Relaxed structures: SnSe

In SnSe, one Sn atom in 16 was replaced by In, Sb or Bi. All runs used one cell of 32 atoms, in which the atoms and the lattice relaxed.

In substituting for Sn in SnSe (Fm-3m), 1 in 16, spin-polarized, relaxed in PBE (GPAW):
{"group": "Im-3m", "cell": {"a": 12.096}, "sites": [["In", "2a", 0, 0, 0], ["Se", "8c", 0.25, 0.25, 0.25], ["Se", "12d", 0, 0.25, 0.5], ["Se", "12e", 0, 0, 0.2506], ["Sn", "6b", 0, 0, 0.5], ["Sn", "24h", 0, 0.2497, 0.2497]]}

Sb substituting for Sn in SnSe (Fm-3m), 1 in 16, relaxed in PBE (GPAW):
32
Lattice="0.0453 -9.8683 3.4599 -8.6716 5.0002 3.5356 0.0453 -0.0274 -10.4572" pbc="T T T"
Sn -0.019 -0.014 -10.176
Se -2.054 -1.279 -8.496
Sn -2.18 -6.133 -6.707
Sn -4.344 -2.456 -6.699
Sn -0.029 -2.45 -6.729
Sn -6.536 1.302 -6.667
Se -4.2 -7.411 -5.003
Se -6.366 -3.713 -4.996
Se -2.073 -3.711 -4.995
Se -8.566 0.02 -4.976
Se -6.432 3.706 -4.976
Se -4.206 -0.035 -4.938
Sn -2.14 -8.585 -3.236
Sn -4.344 -4.899 -3.243
Sn -0.029 -4.926 -3.228
Sn -6.533 -1.158 -3.189
Sb -2.243 -1.175 -3.202
Sn -4.399 2.525 -3.189
Se -2.054 -6.201 -1.535
Se -8.566 -2.45 -1.483
Se -4.206 -2.433 -1.547
Se -6.419 1.238 -1.495
Se -2.125 1.166 -1.546
Se -8.621 4.961 -1.461
Sn -0.019 -7.364 0.219
Sn -2.185 -3.651 0.282
Sn -6.536 -3.617 0.289
Sn -4.399 0.07 0.283
Se -4.245 -4.925 1.977
Se -6.432 -1.221 1.993
Se -8.621 2.511 2.003
Sn -6.513 -6.08 3.768

Bi substituting for Sn in SnSe (Fm-3m), 1 in 16, relaxed in PBE (GPAW):
{"group": "Im-3m", "cell": {"a": 12.12}, "sites": [["Bi", "2a", 0, 0, 0], ["Se", "8c", 0.25, 0.25, 0.25], ["Se", "12d", 0, 0.25, 0.5], ["Se", "12e", 0, 0, 0.2494], ["Sn", "6b", 0, 0, 0.5], ["Sn", "24h", 0, 0.251, 0.251]]}
